Relaxed structures: Zn3S2Te

Biaxial strain was applied to Zn3S2Te in the (001) plane. Positive strain is tensile. The atoms and the rest of the lattice relaxed, so that the only stress is the imposed one.

Zn3S2Te (I-4m2), relaxed in HSE06 (VASP):
{"group": "I-4m2", "cell": {"a": 4.02, "c": 16.889}, "sites": [["S", "4f", 0, 0.5, 0.5758], ["Te", "2c", 0, 0.5, 0.25], ["Zn", "2a", 0, 0, 0], ["Zn", "4e", 0, 0, 0.3478]]}

Zn3S2Te (I-4m2), relaxed in PBEsol (Quantum ESPRESSO):
{"group": "I-4m2", "cell": {"a": 3.972, "c": 16.634}, "sites": [["S", "4f", 0, 0.5, 0.5756], ["Te", "2c", 0, 0.5, 0.25], ["Zn", "2a", 0, 0, 0], ["Zn", "4e", 0, 0, 0.3486]]}

Zn3S2Te (I-4m2), +1.2% biaxial strain in the (001) plane, relaxed in HSE06 (VASP):
{"group": "I-4m2", "cell": {"a": 4.066, "c": 16.64}, "sites": [["S", "4f", 0, 0.5, 0.5756], ["Te", "2c", 0, 0.5, 0.25], ["Zn", "2a", 0, 0, 0], ["Zn", "4e", 0, 0, 0.3481]]}

Zn3S2Te (I-4m2), +1.2% biaxial strain in the (001) plane, relaxed in PBEsol (Quantum ESPRESSO):
{"group": "I-4m2", "cell": {"a": 4.02, "c": 16.385}, "sites": [["S", "4f", 0, 0.5, 0.5753], ["Te", "2c", 0, 0.5, 0.25], ["Zn", "2a", 0, 0, 0], ["Zn", "4e", 0, 0, 0.3488]]}

Zn3S2Te (I-4m2), +1.2% biaxial strain in the (001) plane, relaxed in r2SCAN (VASP):
{"group": "I-4m2", "cell": {"a": 4.049, "c": 16.49}, "sites": [["S", "4f", 0, 0.5, 0.5753], ["Te", "2c", 0, 0.5, 0.25], ["Zn", "2a", 0, 0, 0], ["Zn", "4e", 0, 0, 0.3485]]}

Zn3S2Te (I-4m2), +1.2% biaxial strain in the (001) plane, relaxed in LDA (GPAW):
{"group": "I-4m2", "cell": {"a": 3.966, "c": 16.174}, "sites": [["S", "4f", 0, 0.5, 0.5755], ["Te", "2c", 0, 0.5, 0.25], ["Zn", "2a", 0, 0, 0], ["Zn", "4e", 0, 0, 0.3484]]}

Zn3S2Te (I-4m2), +2.4% biaxial strain in the (001) plane, relaxed in HSE06 (VASP):
{"group": "I-4m2", "cell": {"a": 4.114, "c": 16.394}, "sites": [["S", "4f", 0, 0.5, 0.5753], ["Te", "2c", 0, 0.5, 0.25], ["Zn", "2a", 0, 0, 0], ["Zn", "4e", 0, 0, 0.3484]]}

Zn3S2Te (I-4m2), +2.4% biaxial strain in the (001) plane, relaxed in PBEsol (Quantum ESPRESSO):
{"group": "I-4m2", "cell": {"a": 4.067, "c": 16.129}, "sites": [["S", "4f", 0, 0.5, 0.575], ["Te", "2c", 0, 0.5, 0.25], ["Zn", "2a", 0, 0, 0], ["Zn", "4e", 0, 0, 0.3491]]}

Zn3S2Te (I-4m2), +2.4% biaxial strain in the (001) plane, relaxed in r2SCAN (VASP):
{"group": "I-4m2", "cell": {"a": 4.097, "c": 16.246}, "sites": [["S", "4f", 0, 0.5, 0.5751], ["Te", "2c", 0, 0.5, 0.25], ["Zn", "2a", 0, 0, 0], ["Zn", "4e", 0, 0, 0.3486]]}

Zn3S2Te (I-4m2), +2.4% biaxial strain in the (001) plane, relaxed in LDA (GPAW):
{"group": "I-4m2", "cell": {"a": 4.013, "c": 15.924}, "sites": [["S", "4f", 0, 0.5, 0.5752], ["Te", "2c", 0, 0.5, 0.25], ["Zn", "2a", 0, 0, 0], ["Zn", "4e", 0, 0, 0.3486]]}

Zn3S2Te (I-4m2), +3.6% biaxial strain in the (001) plane, relaxed in HSE06 (VASP):
{"group": "I-4m2", "cell": {"a": 4.163, "c": 16.144}, "sites": [["S", "4f", 0, 0.5, 0.575], ["Te", "2c", 0, 0.5, 0.25], ["Zn", "2a", 0, 0, 0], ["Zn", "4e", 0, 0, 0.3487]]}

Zn3S2Te (I-4m2), +3.6% biaxial strain in the (001) plane, relaxed in PBEsol (Quantum ESPRESSO):
{"group": "I-4m2", "cell": {"a": 4.115, "c": 15.867}, "sites": [["S", "4f", 0, 0.5, 0.5747], ["Te", "2c", 0, 0.5, 0.25], ["Zn", "2a", 0, 0, 0], ["Zn", "4e", 0, 0, 0.3494]]}

Zn3S2Te (I-4m2), +3.6% biaxial strain in the (001) plane, relaxed in r2SCAN (VASP):
{"group": "I-4m2", "cell": {"a": 4.145, "c": 15.988}, "sites": [["S", "4f", 0, 0.5, 0.5748], ["Te", "2c", 0, 0.5, 0.25], ["Zn", "2a", 0, 0, 0], ["Zn", "4e", 0, 0, 0.3489]]}

Zn3S2Te (I-4m2), +3.6% biaxial strain in the (001) plane, relaxed in LDA (GPAW):
{"group": "I-4m2", "cell": {"a": 4.06, "c": 15.668}, "sites": [["S", "4f", 0, 0.5, 0.5749], ["Te", "2c", 0, 0.5, 0.25], ["Zn", "2a", 0, 0, 0], ["Zn", "4e", 0, 0, 0.3489]]}

Zn3S2Te (I-4m2), +3.6% biaxial strain in the (001) plane, other dimensions held, relaxed in HSE06 (VASP):
{"group": "I-4m2", "cell": {"a": 4.163, "c": 16.882}, "sites": [["S", "4f", 0, 0.5, 0.5756], ["Te", "2c", 0, 0.5, 0.25], ["Zn", "2a", 0, 0, 0], ["Zn", "4e", 0, 0, 0.3476]]}

Zn3S2Te (I-4m2), +3.6% biaxial strain in the (001) plane, other dimensions held, relaxed in PBEsol (Quantum ESPRESSO):
{"group": "I-4m2", "cell": {"a": 4.115, "c": 16.634}, "sites": [["S", "4f", 0, 0.5, 0.5754], ["Te", "2c", 0, 0.5, 0.25], ["Zn", "2a", 0, 0, 0], ["Zn", "4e", 0, 0, 0.3483]]}

Zn3S2Te (I-4m2), +3.6% biaxial strain in the (001) plane, other dimensions held, relaxed in r2SCAN (VASP):
{"group": "I-4m2", "cell": {"a": 4.145, "c": 16.739}, "sites": [["S", "4f", 0, 0.5, 0.5754], ["Te", "2c", 0, 0.5, 0.25], ["Zn", "2a", 0, 0, 0], ["Zn", "4e", 0, 0, 0.348]]}

Zn3S2Te (I-4m2), +3.6% biaxial strain in the (001) plane, other dimensions held, relaxed in LDA (GPAW):
{"group": "I-4m2", "cell": {"a": 4.06, "c": 16.421}, "sites": [["S", "4f", 0, 0.5, 0.5756], ["Te", "2c", 0, 0.5, 0.25], ["Zn", "2a", 0, 0, 0], ["Zn", "4e", 0, 0, 0.3479]]}
